Relaxed structures: Cr6GaGe

In Cr6GaGe, one Ga atom in 4 was replaced by Zn, Sn or Pb. All runs used one cell of 32 atoms, in which the atoms and the lattice relaxed.

Cr6GaGe (Pm-3), relaxed in r2SCAN:
{"group": "Pm-3", "cell": {"a": 4.55}, "sites": [["Cr", "6g", 0, 0.251, 0.5], ["Ga", "1a", 0, 0, 0], ["Ge", "1b", 0.5, 0.5, 0.5]]}

Zn substituting for Ga in Cr6GaGe (Pm-3), 1 in 4, relaxed in r2SCAN:
{"group": "Im-3", "cell": {"a": 9.095}, "sites": [["Cr", "24g", 0, 0.125, 0.2492], ["Cr", "24g", 0, 0.3747, 0.25], ["Ga", "6b", 0, 0, 0.5], ["Ge", "8c", 0.25, 0.25, 0.25], ["Zn", "2a", 0, 0, 0]]}

Zn substituting for Ga in Cr6GaGe (Pm-3), 1 in 4, relaxed in PBEsol:
{"group": "Im-3", "cell": {"a": 9.058}, "sites": [["Cr", "24g", 0, 0.1253, 0.2493], ["Cr", "24g", 0, 0.3743, 0.25], ["Ga", "6b", 0, 0, 0.5], ["Ge", "8c", 0.25, 0.25, 0.25], ["Zn", "2a", 0, 0, 0]]}

Sn substituting for Ga in Cr6GaGe (Pm-3), 1 in 4, relaxed in r2SCAN:
{"group": "Im-3", "cell": {"a": 9.155}, "sites": [["Cr", "24g", 0, 0.1297, 0.257], ["Cr", "24g", 0, 0.3737, 0.2502], ["Ga", "6b", 0, 0, 0.5], ["Ge", "8c", 0.25, 0.25, 0.25], ["Sn", "2a", 0, 0, 0]]}

Sn substituting for Ga in Cr6GaGe (Pm-3), 1 in 4, relaxed in PBEsol:
{"group": "Im-3", "cell": {"a": 9.116}, "sites": [["Cr", "24g", 0, 0.1296, 0.2568], ["Cr", "24g", 0, 0.3738, 0.2503], ["Ga", "6b", 0, 0, 0.5], ["Ge", "8c", 0.25, 0.25, 0.25], ["Sn", "2a", 0, 0, 0]]}

Pb substituting for Ga in Cr6GaGe (Pm-3), 1 in 4, relaxed in r2SCAN:
{"group": "Im-3", "cell": {"a": 9.176}, "sites": [["Cr", "24g", 0, 0.1314, 0.2596], ["Cr", "24g", 0, 0.3735, 0.2506], ["Ga", "6b", 0, 0, 0.5], ["Ge", "8c", 0.25, 0.25, 0.25], ["Pb", "2a", 0, 0, 0]]}

Pb substituting for Ga in Cr6GaGe (Pm-3), 1 in 4, relaxed in PBEsol:
{"group": "Im-3", "cell": {"a": 9.137}, "sites": [["Cr", "24g", 0, 0.1312, 0.2593], ["Cr", "24g", 0, 0.3736, 0.2507], ["Ga", "6b", 0, 0, 0.5], ["Ge", "8c", 0.25, 0.25, 0.25], ["Pb", "2a", 0, 0, 0]]}
